Relaxed structures: HfSn3O8

In HfSn3O8, one O atom in 16 (site 4 of 4) was replaced by N or F. All runs used one cell of 24 atoms, in which the atoms and the lattice relaxed.

HfSn3O8 (P2), relaxed in r2SCAN:
{"group": "P2", "cell": {"a": 4.799, "b": 5.73, "c": 5.227, "beta": 90.76}, "sites": [["Hf", "1d", 0.5, 0.678, 0.5], ["O", "2e", 0.2218, 0.892, 0.6727], ["O", "2e", 0.234, 0.1044, 0.1748], ["O", "2e", 0.2714, 0.6056, 0.1695], ["O", "2e", 0.2729, 0.3918, 0.67], ["Sn", "1a", 0, 0.8334, 0], ["Sn", "1b", 0, 0.1703, 0.5], ["Sn", "1c", 0.5, 0.3309, 0]]}

HfSn3O8 (P2), relaxed in PBE0:
{"group": "P2", "cell": {"a": 4.789, "b": 5.726, "c": 5.22, "beta": 90.73}, "sites": [["Hf", "1d", 0.5, 0.6766, 0.5], ["O", "2e", 0.2209, 0.8915, 0.6726], ["O", "2e", 0.233, 0.1058, 0.1741], ["O", "2e", 0.2717, 0.6066, 0.1683], ["O", "2e", 0.2735, 0.3903, 0.6697], ["Sn", "1a", 0, 0.8342, 0], ["Sn", "1b", 0, 0.1695, 0.5], ["Sn", "1c", 0.5, 0.3313, 0]]}

N substituting for O (site 4 of 4) in HfSn3O8 (P2), 1 in 16, spin-polarized, relaxed in r2SCAN:
24
Lattice="-4.7439 -0.0051 -5.2182 4.825 0.0101 -5.2921 4.7754 -5.7721 -0.0343" pbc="T T T"
O 1.366 -2.281 -9.622
O 3.545 -3.511 -8.796
Sn 4.838 -4.8 -7.898
Hf 2.445 -1.887 -7.905
O 1.366 -3.519 -7.012
O 6.145 -3.512 -7.016
O 1.13 -0.64 -6.98
O 3.721 -5.159 -6.205
O 3.541 -2.269 -6.178
O -1.26 -2.262 -6.114
Sn 2.464 -3.826 -5.283
Sn 7.211 -3.845 -5.3
Sn 4.818 -0.968 -5.292
Sn 0.037 -0.948 -5.25
N 1.137 -5.152 -4.377
O 5.915 -5.153 -4.387
O 1.332 -2.255 -4.38
O 3.724 -0.635 -3.555
O 3.522 -3.501 -3.535
O -1.096 -0.596 -3.541
Sn 4.802 -4.799 -2.659
Hf 2.412 -1.877 -2.639
O 1.036 -0.659 -1.771
O 3.697 -5.137 -0.915

N substituting for O (site 4 of 4) in HfSn3O8 (P2), 1 in 16, spin-polarized, relaxed in PBEsol:
24
Lattice="-4.7457 -0.006 -5.2124 4.8384 0.0056 -5.2968 4.7852 -5.774 -0.0424" pbc="T T T"
O 1.376 -2.304 -9.609
O 3.562 -3.499 -8.798
Sn 4.863 -4.797 -7.914
Hf 2.457 -1.88 -7.905
O 1.377 -3.507 -7.016
O 6.166 -3.502 -7.024
O 1.148 -0.639 -6.976
O 3.732 -5.175 -6.224
O 3.553 -2.282 -6.189
O -1.258 -2.27 -6.123
Sn 7.231 -3.856 -5.306
Sn 2.472 -3.846 -5.285
Sn 0.042 -0.958 -5.251
Sn 4.836 -0.984 -5.294
N 1.155 -5.176 -4.375
O 5.937 -5.172 -4.388
O 1.335 -2.27 -4.371
O 3.73 -0.634 -3.562
O 3.531 -3.486 -3.54
O -1.105 -0.585 -3.546
Sn 4.815 -4.79 -2.668
Hf 2.417 -1.866 -2.645
O 1.036 -0.659 -1.776
O 3.709 -5.144 -0.921

N substituting for O (site 4 of 4) in HfSn3O8 (P2), 1 in 16, spin-polarized, relaxed in PBE0:
24
Lattice="-4.7394 -0.0041 -5.2124 4.8163 0.0111 -5.2826 4.7688 -5.765 -0.0313" pbc="T T T"
O 1.364 -2.268 -9.615
O 3.533 -3.514 -8.781
Sn 4.825 -4.796 -7.881
Hf 2.439 -1.888 -7.893
O 1.364 -3.521 -7.001
O 6.135 -3.514 -7.004
O 1.119 -0.64 -6.971
O 3.718 -5.144 -6.188
O 3.532 -2.26 -6.162
O -1.262 -2.254 -6.1
Sn 2.46 -3.817 -5.274
Sn 7.198 -3.84 -5.29
Sn 4.808 -0.961 -5.283
Sn 0.036 -0.944 -5.241
N 1.127 -5.133 -4.371
O 5.901 -5.139 -4.379
O 1.332 -2.246 -4.378
O 3.512 -3.505 -3.527
O -1.087 -0.6 -3.536
O 3.723 -0.636 -3.548
Sn 4.794 -4.797 -2.652
Hf 2.408 -1.881 -2.633
O 1.032 -0.658 -1.764
O 3.692 -5.127 -0.912

N substituting for O (site 4 of 4) in HfSn3O8 (P2), 1 in 16, spin-polarized, relaxed in HSE06:
24
Lattice="-4.7401 -0.0042 -5.2131 4.8169 0.011 -5.2832 4.7694 -5.7661 -0.0313" pbc="T T T"
O 1.364 -2.268 -9.617
O 3.533 -3.515 -8.782
Sn 4.826 -4.798 -7.882
Hf 2.439 -1.889 -7.894
O 1.364 -3.522 -7.003
O 6.136 -3.515 -7.005
O 1.119 -0.641 -6.972
O 3.719 -5.144 -6.189
O 3.532 -2.26 -6.163
O -1.262 -2.253 -6.101
Sn 2.46 -3.817 -5.275
Sn 7.199 -3.839 -5.29
Sn 4.808 -0.961 -5.284
Sn 0.036 -0.943 -5.242
N 1.126 -5.134 -4.372
O 5.901 -5.139 -4.38
O 1.332 -2.246 -4.378
O 3.512 -3.506 -3.528
O -1.087 -0.601 -3.536
O 3.723 -0.637 -3.548
Sn 4.795 -4.799 -2.652
Hf 2.408 -1.882 -2.634
O 1.033 -0.659 -1.765
O 3.693 -5.127 -0.912

F substituting for O (site 4 of 4) in HfSn3O8 (P2), 1 in 16, relaxed in r2SCAN:
24
Lattice="-4.8052 -0.0174 -5.2537 4.8664 0.0265 -5.3094 4.8089 -5.7677 -0.0229" pbc="T T T"
O 1.349 -2.226 -9.699
O 3.538 -3.501 -8.859
O -1.001 -0.623 -8.83
Hf 2.413 -1.853 -7.98
Sn 4.774 -4.758 -7.839
O 6.198 -3.502 -7.069
O 1.352 -3.511 -7.035
O 1.113 -0.608 -7.022
O 3.56 -2.278 -6.28
O 3.678 -5.19 -6.164
O -1.282 -2.283 -6.171
Sn 4.8 -0.998 -5.357
Sn 2.487 -3.761 -5.324
Sn 7.262 -3.849 -5.328
Sn 0.022 -0.98 -5.254
F 1.169 -5.156 -4.36
O 5.944 -5.155 -4.399
O 1.347 -2.278 -4.378
O 3.528 -3.5 -3.563
O -1.086 -0.629 -3.517
Sn 4.841 -4.792 -2.661
Hf 2.452 -1.862 -2.631
O 1.092 -0.636 -1.725
O 3.759 -5.147 -0.895

F substituting for O (site 4 of 4) in HfSn3O8 (P2), 1 in 16, relaxed in PBEsol:
24
Lattice="-4.8151 -0.0172 -5.2482 4.8815 0.0273 -5.3083 4.8209 -5.7637 -0.0246" pbc="T T T"
O 1.357 -2.234 -9.682
O 3.551 -3.481 -8.858
O -1.001 -0.616 -8.823
Hf 2.422 -1.838 -7.975
Sn 4.787 -4.74 -7.832
O 1.362 -3.494 -7.034
O 1.122 -0.602 -7.015
O 3.578 -2.292 -6.294
O 3.679 -5.203 -6.167
O -1.283 -2.292 -6.178
Sn 4.814 -1.008 -5.356
Sn 7.281 -3.853 -5.328
Sn 2.496 -3.764 -5.321
Sn 0.023 -0.99 -5.25
O 5.967 -5.165 -4.392
O 1.354 -2.284 -4.364
F 1.178 -5.163 -4.348
O 3.539 -3.48 -3.563
O -1.09 -0.625 -3.515
Sn 4.853 -4.779 -2.661
Hf 2.46 -1.844 -2.631
O 1.338 -3.511 -1.761
O 1.098 -0.631 -1.721
O 3.762 -5.155 -0.902

F substituting for O (site 4 of 4) in HfSn3O8 (P2), 1 in 16, relaxed in HSE06:
24
Lattice="-4.7996 -0.0192 -5.2492 4.8654 0.0286 -5.309 4.8033 -5.7667 -0.0249" pbc="T T T"
O 1.339 -2.203 -9.695
O 3.523 -3.515 -8.853
O -0.993 -0.627 -8.832
Hf 2.408 -1.856 -7.98
Sn 4.77 -4.761 -7.833
O 6.202 -3.516 -7.068
O 1.362 -3.526 -7.031
O 1.106 -0.614 -7.013
O 3.555 -2.262 -6.267
O 3.685 -5.169 -6.153
O -1.271 -2.265 -6.166
Sn 4.798 -0.987 -5.36
Sn 7.257 -3.849 -5.328
Sn 2.491 -3.748 -5.325
Sn 0.022 -0.972 -5.248
O 5.926 -5.152 -4.397
F 1.174 -5.141 -4.38
O 1.352 -2.268 -4.386
O 3.515 -3.519 -3.561
O -1.08 -0.644 -3.515
Sn 4.839 -4.802 -2.661
Hf 2.455 -1.871 -2.63
O 1.091 -0.649 -1.723
O 3.769 -5.144 -0.899
